Cubic Sr2LuVO6 from first principles

The starting structure is that of Sr2LuTaO6 (Pnn2), with Ta replaced by V.

Method
VASP relaxed the atoms and the lattice in PBE+U, with PBE PAW potentials (O, V_pv, Sr_sv, Lu_3), a 520 eV cutoff, Gaussian smearing of 0.05 eV, U = 3.25 eV on V d and 4×3×4 k-points along the computed cell's own vectors. r2SCAN was run once at that geometry, with no U, from the same starting spins. The spins are collinear and spin–orbit coupling is left out, so no moment has an orbital part. An atom's moment is the part within a sphere round it, so the atoms' moments needn't add up to the cell's.

Computing times, on virtual CPUs of a shared server
Method | k-points | Work | Runs | Total CPU time
PBE+U (VASP) | 4×3×4 | 1 cell of 20 atoms, relaxed | 3 | 51 min
r2SCAN (VASP) | 4×3×4 | 1 cell of 20 atoms, fixed geometry | 1 | 41 min
A total includes any relaxation, mostly from another method's geometry, and further runs for band edges, spin states, other properties or references, whose cells and meshes can differ.

A machine-learned potential finds that the relaxed structure, once disturbed, distorts and gains about 16 meV per atom or more. With the Lu_3 pseudopotential, Lu's bonds to O and F come out up to about 1% shorter than in all-electron runs with the same functional, and volumes up to 4% smaller. The PBE+U formation energy is against the pure elements, each relaxed by the same method but with no U on V. It includes the fitted corrections of Wang et al. (2021) that the Materials Project uses: −0.687 eV for each O and −1.700 eV for each V. In a test on known compounds, such values lay typically 0.05 eV per atom from measured enthalpies, and over 0.18 in one case of ten. It doesn't show whether the crystal is stable against other compounds.

Structure
The crystal is cubic, Fm-3m (No. 225), with a = 8.106 Å. These and the sites are of the conventional cell, and the computed one has 20 atoms.

Element | Site | Position | Spin moment in PBE+U (μB) | Spin moment in r2SCAN (μB)
O | 24e | 0, 0, 0.2656 | 0.00 | 0.00
V | 4b | 0, 0, 1/2 | 0.00 | 0.00
Sr | 8c | 1/4, 1/4, 1/4 | 0.00 | 0.00
Lu | 4a | 0, 0, 0 | 0.00 | 0.00

Results
Net spin moment of the 20-atom cell: PBE+U gives 0.00 μB, r2SCAN gives 0.01 μB
Formation energy: PBE+U gives −3.230 eV/atom
Volume: PBE+U gives 13.32 Å³ per atom

In PBE+U the state given has no atom with a moment of 0.1 μB or more, and a gap at the computed k-points. Its spins started with sizes of 3 μB on V. The crystal was first relaxed from a start with parallel spins, and one other pattern of signs was then tried at that geometry. That ended with much the same moments as the first. An order that wasn't tried may lie lower. The relaxation kept the symmetry of the atoms and their starting spins. Any distortions of under 0.02 Å were then averaged out. The crystal started in the space group Pnn2 and ended in Fm-3m.